Computed properties of Ag11CuSn4 (Pm)

The starting structure is that of Ag3Sn (Pmmn), with 1/12 of the Ag replaced by Cu in one ordered arrangement.

How was it computed?
The geometry is from PBE (VASP, 500 eV cutoff) under symmetry constraints. Values from the machine-learned potential SevenNet-0 follow a separate relaxation.

Computing times, on virtual CPUs of a shared server
Method | k-points | One run
PBE (VASP) | 6×6×3 | 3.8 min on 8 CPUs
SevenNet-0 | n/a | under 1 s on 1 CPU
One run is the wall time to compute the 16-atom cell from scratch, at fixed geometry with those k-points, plus any analysis of its bands, orbitals and charges, which differs between methods.

The density of states is a broadened average over interpolated bands, and can be 20% or more from the value at the Fermi level itself. A review of the runs doubts the density of states, as the k-mesh, or the interpolation on it, may be too coarse.

Where are the atoms?
The crystal is monoclinic (Pm). Its primitive cell in fractional coordinates:
a, b, c = 5.218, 4.795, 12.175 Å; α, β, γ = 90°, 90.17°, 90°
Cu 0.8343 0.5 0.8758
Ag 0.3198 0.5 0.9972
Ag 0.677 0 0.7528
Ag 0.1529 0 0.8742
Ag 0.1696 0 0.6266
Ag 0.8375 0.5 0.631
Ag 0.3277 0.5 0.5016
Ag 0.6753 0 0.2481
Ag 0.1667 0 0.3744
Ag 0.8355 0.5 0.3757
Ag 0.1656 0 0.125
Ag 0.8316 0.5 0.1176
Sn 0.6723 0 0.994
Sn 0.3315 0.5 0.7555
Sn 0.6748 0 0.5013
Sn 0.3281 0.5 0.2491

What does the calculation predict?
Method | Formation energy (eV/atom) | Volume per atom (Å³) | Bulk modulus (GPa) | Density of states within 0.4 eV of E_F (states/eV per atom)
PBE | −0.007 | 19.04 | n/a | 0.27
SevenNet-0 | −0.018 | 19.11 | 74 | n/a

It has no band gap in PBE.

What is known of its stability?
At 0 K, SevenNet-0 finds no imaginary vibration in a supercell of 64 atoms.